Relaxed structures: Cr3Rh

In Cr3Rh, one Rh atom in 8 was replaced by Fe or Ru. All runs used one cell of 32 atoms, in which the atoms and the lattice relaxed.

Fe substituting for Rh in Cr3Rh (Pm-3n), 1 in 8, spin-polarized, relaxed in r2SCAN (doubtful):
{"group": "Im-3", "cell": {"a": 9.564}, "sites": [["Cr", "24g", 0, 0.1325, 0.2551], ["Cr", "24g", 0, 0.3675, 0.2408], ["Fe", "2a", 0, 0, 0], ["Rh", "6b", 0, 0, 0.5], ["Rh", "8c", 0.25, 0.25, 0.25]]}

Fe substituting for Rh in Cr3Rh (Pm-3n), 1 in 8, spin-polarized, relaxed in PBEsol:
{"group": "Im-3", "cell": {"a": 9.118}, "sites": [["Cr", "24g", 0, 0.1207, 0.244], ["Cr", "24g", 0, 0.3767, 0.2502], ["Fe", "2a", 0, 0, 0], ["Rh", "6b", 0, 0, 0.5], ["Rh", "8c", 0.25, 0.25, 0.25]]}

Ru substituting for Rh in Cr3Rh (Pm-3n), 1 in 8, relaxed in r2SCAN:
{"group": "Im-3", "cell": {"a": 9.188}, "sites": [["Cr", "24g", 0, 0.1228, 0.2492], ["Cr", "24g", 0, 0.3764, 0.2501], ["Rh", "6b", 0, 0, 0.5], ["Rh", "8c", 0.25, 0.25, 0.25], ["Ru", "2a", 0, 0, 0]]}

Ru substituting for Rh in Cr3Rh (Pm-3n), 1 in 8, relaxed in PBEsol:
{"group": "Im-3", "cell": {"a": 9.146}, "sites": [["Cr", "24g", 0, 0.1238, 0.2493], ["Cr", "24g", 0, 0.3754, 0.25], ["Rh", "6b", 0, 0, 0.5], ["Rh", "8c", 0.25, 0.25, 0.25], ["Ru", "2a", 0, 0, 0]]}

Ru substituting for Rh in Cr3Rh (Pm-3n), 1 in 8, relaxed in HSE06:
{"group": "Im-3", "cell": {"a": 9.131}, "sites": [["Cr", "24g", 0, 0.1233, 0.2485], ["Cr", "24g", 0, 0.3761, 0.2508], ["Rh", "6b", 0, 0, 0.5], ["Rh", "8c", 0.25, 0.25, 0.25], ["Ru", "2a", 0, 0, 0]]}
